Relaxed structures: NaBH4

Films of NaBH4 were cut with (001) or (110) faces. Each has the bulk's composition, and bare surfaces. The in-plane lattice was held at the bulk's, and all atoms relaxed.

NaBH4 (P42/nmc), relaxed in HSE06 (VASP):
{"group": "P4_2/nmc", "origin": 2, "cell": {"a": 4.326, "c": 5.836}, "sites": [["B", "2a", 0.25, 0.75, 0.25], ["H", "8g", 0.0189, 0.75, 0.37], ["Na", "2b", 0.25, 0.75, 0.75]]}

NaBH4 (P42/nmc), relaxed in PBEsol (Quantum ESPRESSO):
{"group": "P4_2/nmc", "origin": 2, "cell": {"a": 4.274, "c": 5.816}, "sites": [["B", "2a", 0.25, 0.75, 0.25], ["H", "8g", 0.0139, 0.75, 0.3713], ["Na", "2b", 0.25, 0.75, 0.75]]}

NaBH4 (P42/nmc), relaxed in BEEF-vdW (VASP):
{"group": "P4_2/nmc", "origin": 2, "cell": {"a": 4.356, "c": 5.881}, "sites": [["B", "2a", 0.25, 0.75, 0.25], ["H", "8g", 0.0206, 0.75, 0.3691], ["Na", "2b", 0.25, 0.75, 0.75]]}

The (001) surface of NaBH4 (P42/nmc), 11.6 Å film, relaxed in HSE06 (VASP) (doubtful: two programs disagree under PBEsol):
24
Lattice="4.3257 0 0 0 4.3257 0 0 0 23.1057" pbc="T T F"
H 0 0.995 6.403
H 0 3.331 6.403
B 0 0 7.111
Na 2.163 2.163 7.244
H 0.995 0 7.829
H 3.331 0 7.829
H 1.162 2.163 9.406
H 3.163 2.163 9.406
Na 0 0 10.062
B 2.163 2.163 10.106
H 2.163 1.163 10.804
H 2.163 3.163 10.804
H 0 1 12.301
H 0 3.326 12.301
B 0 0 13
Na 2.163 2.163 13.043
H 1.001 0 13.7
H 3.325 0 13.7
H 1.168 2.163 15.277
H 3.157 2.163 15.277
Na 0 0 15.862
B 2.163 2.163 15.994
H 2.163 1.168 16.703
H 2.163 3.158 16.703

The (001) surface of NaBH4 (P42/nmc), 11.6 Å film, relaxed in r2SCAN (VASP) (doubtful: two programs disagree under PBEsol):
24
Lattice="4.2739 0 0 0 4.2739 0 0 0 23.1057" pbc="T T F"
H 0 0.994 6.428
H 0 3.28 6.428
B 0 0 7.135
Na 2.137 2.137 7.254
H 0.992 0 7.853
H 3.282 0 7.853
H 1.138 2.137 9.411
H 3.136 2.137 9.411
Na 0 0 10.071
B 2.137 2.137 10.112
H 2.137 1.139 10.811
H 2.137 3.135 10.811
H 0 0.998 12.295
H 0 3.276 12.295
B 0 0 12.994
Na 2.137 2.137 13.035
H 0.999 0 13.695
H 3.275 0 13.695
H 1.145 2.137 15.253
H 3.129 2.137 15.253
Na 0 0 15.851
B 2.137 2.137 15.971
H 2.137 1.143 16.678
H 2.137 3.131 16.678

The (001) surface of NaBH4 (P42/nmc), 11.6 Å film, relaxed in BEEF-vdW (VASP):
24
Lattice="4.3555 0 0 0 4.3555 0 0 0 23.1057" pbc="T T F"
H 0 0.996 6.345
H 0 3.359 6.345
B 0 0 7.051
Na 2.178 2.178 7.205
H 0.992 0 7.772
H 3.363 0 7.772
H 1.178 2.178 9.392
H 3.177 2.178 9.392
Na 0 0 10.033
B 2.178 2.178 10.093
H 2.178 1.179 10.792
H 2.178 3.176 10.792
H 0 0.999 12.314
H 0 3.357 12.314
B 0 0 13.012
Na 2.178 2.178 13.073
H 0.999 0 13.714
H 3.356 0 13.714
H 1.185 2.178 15.334
H 3.17 2.178 15.334
Na 0 0 15.901
B 2.178 2.178 16.055
H 2.178 1.182 16.761
H 2.178 3.174 16.761

The (110) surface of NaBH4 (P42/nmc), 9.0 Å film, relaxed in HSE06 (VASP) (doubtful: two programs disagree under PBEsol):
36
Lattice="5.8369 0 0 0 6.1174 0 0 0 20.4499" pbc="T T F"
H 0.71 0.696 6.394
H 3.629 2.362 6.394
H 2.208 3.755 6.394
H 5.126 5.421 6.394
B 0 0 7.107
B 2.918 3.059 7.107
Na 2.918 0 7.252
Na 0 3.059 7.252
H 5.15 0.713 7.83
H 2.232 2.345 7.83
H 3.605 3.772 7.83
H 0.687 5.404 7.83
H 2.218 0.708 9.52
H 5.136 2.351 9.52
H 0.701 3.767 9.52
H 3.619 5.41 9.52
Na 0 0 10.225
B 2.918 0 10.225
B 0 3.059 10.225
Na 2.918 3.059 10.225
H 3.619 0.708 10.93
H 0.701 2.351 10.93
H 5.136 3.767 10.93
H 2.218 5.41 10.93
H 0.687 0.713 12.62
H 3.605 2.345 12.62
H 2.232 3.772 12.62
H 5.15 5.404 12.62
Na 2.918 0 13.198
Na 0 3.059 13.198
B 0 0 13.343
B 2.918 3.059 13.343
H 5.126 0.696 14.056
H 2.208 2.362 14.056
H 3.629 3.755 14.056
H 0.71 5.421 14.056

The (110) surface of NaBH4 (P42/nmc), 9.0 Å film, relaxed in PBEsol (Quantum ESPRESSO) (doubtful: two programs disagree under PBEsol):
36
Lattice="5.8156 0 0 0 6.0448 0 0 0 20.4499" pbc="T T F"
H 0.712 0.703 6.402
H 3.62 2.319 6.402
H 2.196 3.726 6.402
H 5.104 5.341 6.402
B 0 0 7.123
B 2.908 3.022 7.123
Na 2.908 0 7.259
Na 0 3.022 7.259
H 5.121 0.717 7.853
H 2.213 2.306 7.853
H 3.602 3.739 7.853
H 0.694 5.328 7.853
H 2.202 0.714 9.512
H 5.11 2.308 9.512
H 0.706 3.737 9.512
H 3.614 5.331 9.512
Na 0 0 10.225
B 2.908 0 10.225
B 0 3.022 10.225
Na 2.908 3.022 10.225
H 3.614 0.714 10.938
H 0.706 2.308 10.938
H 5.11 3.737 10.938
H 2.202 5.331 10.938
H 0.694 0.717 12.597
H 3.602 2.306 12.597
H 2.213 3.739 12.597
H 5.121 5.328 12.597
Na 2.908 0 13.19
Na 0 3.022 13.19
B 0 0 13.327
B 2.908 3.022 13.327
H 5.104 0.703 14.048
H 2.196 2.319 14.048
H 3.62 3.726 14.048
H 0.712 5.341 14.048

The (110) surface of NaBH4 (P42/nmc), 9.0 Å film, relaxed in r2SCAN (VASP) (doubtful: two programs disagree under PBEsol):
36
Lattice="5.7847 0 0 0 6.0442 0 0 0 20.4499" pbc="T T F"
H 0.706 0.701 6.423
H 3.598 2.321 6.423
H 2.186 3.723 6.423
H 5.079 5.343 6.423
B 0 0 7.134
B 2.892 3.022 7.134
Na 2.892 0 7.268
Na 0 3.022 7.268
H 5.094 0.708 7.857
H 2.202 2.314 7.857
H 3.583 3.73 7.857
H 0.69 5.336 7.857
H 2.192 0.707 9.52
H 5.084 2.315 9.52
H 0.7 3.729 9.52
H 3.593 5.337 9.52
Na 0 0 10.225
B 2.892 0 10.225
B 0 3.022 10.225
Na 2.892 3.022 10.225
H 3.593 0.707 10.93
H 0.7 2.315 10.93
H 5.084 3.729 10.93
H 2.192 5.337 10.93
H 0.69 0.708 12.593
H 3.583 2.314 12.593
H 2.202 3.73 12.593
H 5.094 5.336 12.593
Na 2.892 0 13.181
Na 0 3.022 13.181
B 0 0 13.316
B 2.892 3.022 13.316
H 5.079 0.701 14.027
H 2.186 2.321 14.027
H 3.598 3.723 14.027
H 0.706 5.343 14.027

The (110) surface of NaBH4 (P42/nmc), 9.0 Å film, relaxed in BEEF-vdW (VASP):
36
Lattice="5.8824 0 0 0 6.1596 0 0 0 20.4499" pbc="T T F"
H 0.716 0.693 6.352
H 3.657 2.386 6.352
H 2.225 3.773 6.352
H 5.166 5.466 6.352
B 0 0 7.064
B 2.941 3.08 7.064
Na 2.941 0 7.221
Na 0 3.08 7.221
H 5.2 0.716 7.788
H 2.259 2.364 7.788
H 3.623 3.796 7.788
H 0.682 5.444 7.788
H 2.24 0.707 9.52
H 5.182 2.373 9.52
H 0.701 3.787 9.52
H 3.642 5.452 9.52
Na 0 0 10.225
B 2.941 0 10.225
B 0 3.08 10.225
Na 2.941 3.08 10.225
H 3.642 0.707 10.93
H 0.701 2.373 10.93
H 5.182 3.787 10.93
H 2.24 5.452 10.93
H 0.682 0.716 12.662
H 3.623 2.364 12.662
H 2.259 3.796 12.662
H 5.2 5.444 12.662
Na 2.941 0 13.229
Na 0 3.08 13.229
B 0 0 13.386
B 2.941 3.08 13.386
H 5.166 0.693 14.098
H 2.225 2.386 14.098
H 3.657 3.773 14.098
H 0.716 5.466 14.098
